Relaxed structures: Cu2BiS3

In Cu2BiS3, every Cu atom was replaced by Ag or Au. Each began in the structure of Cu2BiS3, and the atoms and the lattice relaxed within its symmetry.

Au2BiS3 (P21/c), held on the lattice of Cu2BiS3, relaxed in PBEsol (VASP):
{"group": "P2_1/c", "cell": {"a": 6.813, "b": 6.573, "c": 12.814, "beta": 119.11}, "sites": [["Au", "2c", 0, 0, 0.5], ["Au", "2d", 0.5, 0, 0.5], ["Au", "4e", 0.1439, 0.2168, 0.7797], ["Bi", "4e", 0.3709, 0.0059, 0.0965], ["S", "4e", 0.0125, 0.1948, 0.9125], ["S", "4e", 0.2926, 0.72, 0.4037], ["S", "4e", 0.3138, 0.1182, 0.6726]]}
